Computed properties of Hg4MgSeTe4 (R3m)

Hg4MgSeTe4 was built from Hg4ZnSeTe4 (R3m; itself made from Hg4ZnTe5 by substitution) by replacing Zn by Mg.

Method
Quantum ESPRESSO relaxed the cell in PBEsol, with GBRV 1.5 ultrasoft PBEsol pseudopotentials, cutoffs of 45 Ry for the orbitals and 360 Ry for the density, and Gaussian smearing of 0.02 eV. That geometry also served for the hybrid PBEsol0 (our DFT code). A copy was also relaxed with the machine-learned potential PET-OMAD-S and r2SCAN+D3(BJ) (our DFT code).

Computing times, on virtual CPUs of a shared Intel Xeon (Granite Rapids) server
Method | k-points | One run
PBEsol (Quantum ESPRESSO) | 6×6×6 | not given
r2SCAN+D3(BJ) (our DFT code) | 6×6×6 | 2.1 min on 2 CPUs
PBEsol0 (our DFT code) | 3×3×3 | 3.6 min on 4 CPUs
PET-OMAD-S | n/a | under 1 s on 1 CPU
One run is the wall time to compute the 10-atom cell from scratch, at fixed geometry with those k-points, plus any analysis of its bands, orbitals and charges, which differs between methods.

Spin-orbit coupling is left out of the properties listed below, though the crystal holds Hg and Te.

Structure
The crystal is trigonal (R3m). Its primitive cell in extended XYZ format, in Å:
10
Lattice="2.2788 3.947 0 -2.2788 3.947 0 0 -2.6313 18.5102" pbc="T T T"
Mg 0 2.631 3.728
Se 0 2.631 12.004
Te 0 5.263 15.644
Te 0 0 8.431
Te 0 5.263 4.613
Te 0 2.631 0.932
Hg 0 5.263 18.452
Hg 0 2.631 14.662
Hg 0 0 11.27
Hg 0 5.263 7.444

Mg has 4 Te at 2.78 to 2.80 Å.

Stability
At 0 K, PET-OMAD-S finds no imaginary vibration in a supercell of 40 atoms.

Properties
Property | PBEsol | PBEsol0 | PET-OMAD-S | r2SCAN+D3(BJ)
Band gap (eV) | 0.00 | 0.58 | n/a | 0.00
Formation energy (eV/atom) | −0.262 | n/a | −0.274 | −0.344
Volume per atom (Å³) | 33.30 | n/a | 33.19 | 33.33
Bulk modulus (GPa) | n/a | n/a | 42 | n/a

It has no band gap in PBEsol.